Magnetic moments of VMn2Co6Pd3 (R-3m)

The starting structure is that of VCo2Ni (R-3m), with the V on one of its sites replaced by Mn, and Ni replaced by Pd.

Method
VASP relaxed the atoms and the lattice in PBE, with PBE PAW potentials (V_pv, Mn_pv, Co, Pd), a 520 eV cutoff, Gaussian smearing of 0.1 eV and 6×6×6 k-points along the computed cell's own vectors. The spins are collinear and spin–orbit coupling is left out, so no moment has an orbital part. An atom's moment is the part within a sphere round it, so the atoms' moments needn't add up to the cell's. In a test, such moments on V to Ni lay typically 0.2 to 0.4 μB from measured ordered moments. In a test, a search of spin orders like the one below ended with antiparallel spins for three in four known antiferromagnets, and with parallel ones for seven in eight ferromagnets.

Computing times, on virtual CPUs of a shared Intel Xeon server
Method | k-points | Work | Runs | Total CPU time
PBE (VASP) | 6×6×6 | 1 cell of 12 atoms, relaxed | 8 | 13 h
A total includes any relaxation, mostly from another method's geometry, and further runs for band edges, spin states, other properties or references, whose cells and meshes can differ.

The PBE formation energy is against the pure elements, each relaxed by the same method, and has no fitted corrections. In a test on known compounds, such values lay typically 0.05 eV per atom from measured enthalpies, and over 0.18 in one case of ten.

Structure
The crystal is trigonal (R-3m). Its 12-atom cell in extended XYZ format, in Å:
12
Lattice="-2.6241 4.545 0 2.6241 4.545 0 -2.6241 -1.515 -6.2827" pbc="T T T"
V 0 0 0
Mn -2.624 4.545 -4.052
Mn 0 3.03 -2.231
Co -1.315 5.301 -2.148
Co -2.624 3.033 -2.148
Co -1.309 0.756 -2.148
Co -1.309 2.274 -4.135
Co 0 4.542 -4.135
Co -1.315 6.819 -4.135
Pd 0 4.545 0
Pd 1.312 2.273 0
Pd -1.312 2.273 0

Spin moments in μB, in the same order of atoms:
PBE: −1.49 2.83 2.83 1.32 1.32 1.32 1.32 1.32 1.32 0.11 0.11 0.11

Results
Net spin moment of the 12-atom cell: PBE gives 12.24 μB
Formation energy: PBE gives 0.037 eV/atom
Volume: PBE gives 12.49 Å³ per atom

In PBE the state given has antiparallel spins that don't cancel, and no gap or one of under 0.1 eV. Its spins started with sizes of 2.5 μB on V, 4 μB on Mn and 2.5 μB on Co. The crystal was first relaxed from a start with parallel spins, and two other patterns of signs were then tried at that geometry. The first state is the one given. The nearest other had antiparallel spins that cancel, and lay 25 meV per atom of Co, Mn or V above it. An order that wasn't tried may lie lower. The relaxation kept the symmetry of the atoms and their starting spins. Any distortions of under 0.02 Å were then averaged out.

As the formation energy is positive, the crystal is unstable against its elements in this method.